Relaxed structures: InGaP2

In InGaP2, a fraction x of the In atoms was replaced by Al. Every composition used one cell of 8 atoms with 2 of these sites, and the atoms and the lattice relaxed.

AlInGa2P4 (I-42m), relaxed in PBEsol (VASP):
{"group": "I-42m", "cell": {"a": 5.547, "c": 11.125}, "sites": [["Al", "2a", 0, 0, 0], ["Ga", "4d", 0, 0.5, 0.25], ["In", "2b", 0, 0, 0.5], ["P", "8i", 0.2372, 0.2372, 0.8696]]}
